Relaxed structures: AuBiSSe

In AuBiSSe, every S atom was replaced by O or Te. Each began in the structure of AuBiSSe, and the atoms and the lattice relaxed within its symmetry.

AuBiSSe (R3m), unstable to distortion according to a learned potential, relaxed in PBEsol (GPAW):
{"group": "R3m", "cell": {"a": 4.073, "c": 18.512}, "sites": [["Au", "3a", 0, 0, 0.4929], ["Bi", "3a", 0, 0, 0.0039], ["S", "3a", 0, 0, 0.7601], ["Se", "3a", 0, 0, 0.2431]]}

AuBiSSe (R3m), unstable to distortion according to a learned potential, relaxed in PBE (VASP):
{"group": "R3m", "cell": {"a": 4.14, "c": 18.907}, "sites": [["Au", "3a", 0, 0, 0.4888], ["Bi", "3a", 0, 0, 0.0037], ["S", "3a", 0, 0, 0.7612], ["Se", "3a", 0, 0, 0.2463]]}

AuBiSSe (R3m), unstable to distortion according to a learned potential, relaxed in PW91 (SIESTA):
{"group": "R3m", "cell": {"a": 4.184, "c": 18.672}, "sites": [["Au", "3a", 0, 0, 0.4896], ["Bi", "3a", 0, 0, 0.0041], ["S", "3a", 0, 0, 0.7617], ["Se", "3a", 0, 0, 0.2446]]}

AuBiOSe (R3m), unstable to distortion according to a learned potential, relaxed in PBE (VASP):
{"group": "R3m", "cell": {"a": 4.004, "c": 17.568}, "sites": [["Au", "3a", 0, 0, 0.4953], ["Bi", "3a", 0, 0, 0.9733], ["O", "3a", 0, 0, 0.2713], ["Se", "3a", 0, 0, 0.7601]]}

AuBiTeSe (R3m), unstable to distortion according to a learned potential, relaxed in PBEsol (GPAW):
{"group": "R3m", "cell": {"a": 4.224, "c": 19.739}, "sites": [["Au", "3a", 0, 0, 0.5033], ["Bi", "3a", 0, 0, 0.9946], ["Se", "3a", 0, 0, 0.2418], ["Te", "3a", 0, 0, 0.7602]]}

AuBiTeSe (R3m), unstable to distortion according to a learned potential, relaxed in PBE (VASP):
{"group": "R3m", "cell": {"a": 4.301, "c": 20.105}, "sites": [["Au", "3a", 0, 0, 0.4981], ["Bi", "3a", 0, 0, 0.0055], ["Se", "3a", 0, 0, 0.7563], ["Te", "3a", 0, 0, 0.2401]]}

AuBiTeSe (R3m), unstable to distortion according to a learned potential, relaxed in PW91 (SIESTA):
{"group": "R3m", "cell": {"a": 4.336, "c": 19.918}, "sites": [["Au", "3a", 0, 0, 0.5046], ["Bi", "3a", 0, 0, 0.9948], ["Se", "3a", 0, 0, 0.2409], ["Te", "3a", 0, 0, 0.7598]]}
